Relaxed structures: Nb3Sn

Films of Nb3Sn with (111) faces were cut to different thicknesses. Each has the bulk's composition, and bare surfaces. The in-plane lattice was held at the bulk's, and all atoms relaxed.

The (111) surface of Nb3Sn (Pm-3m), 4.8 Å film, relaxed in PBEsol (GPAW):
8
Lattice="5.897 0 0 -2.9485 5.107 0 0 0 15.4089" pbc="T T F"
Sn 2.949 1.702 6.088
Nb 0 1.736 6.696
Nb -1.445 4.239 6.696
Nb 1.445 4.239 6.696
Nb 1.503 0.868 8.713
Nb 4.394 0.868 8.713
Nb 2.949 3.371 8.713
Sn 0 3.405 9.321

The (111) surface of Nb3Sn (Pm-3m), 7.2 Å film, relaxed in PBEsol (GPAW):
12
Lattice="5.897 0 0 -2.9485 5.107 0 0 0 17.8178" pbc="T T F"
Sn 2.949 1.702 6.181
Nb 0 1.662 6.624
Nb -1.509 4.276 6.624
Nb 1.509 4.276 6.624
Nb 1.474 0.851 8.909
Nb 4.423 0.851 8.909
Sn 0 3.405 8.909
Nb 2.949 3.405 8.909
Nb 2.949 0.04 11.193
Nb 1.509 2.533 11.193
Nb 4.388 2.533 11.193
Sn 0 0 11.636

The (111) surface of Nb3Sn (Pm-3m), 9.6 Å film, relaxed in PBEsol (GPAW):
16
Lattice="5.897 0 0 -2.9485 5.107 0 0 0 20.2267" pbc="T T F"
Sn 2.949 1.702 6.168
Nb 0 1.686 6.646
Nb -1.489 4.264 6.646
Nb 1.489 4.264 6.646
Nb 1.506 0.87 8.876
Nb 4.391 0.87 8.876
Nb 2.949 3.368 8.876
Sn 0 3.405 9.004
Sn 0 0 11.223
Nb 2.949 0.037 11.351
Nb 1.506 2.535 11.351
Nb 4.391 2.535 11.351
Nb 0 1.719 13.581
Nb -1.46 4.248 13.581
Nb 1.46 4.248 13.581
Sn 2.949 1.702 14.058
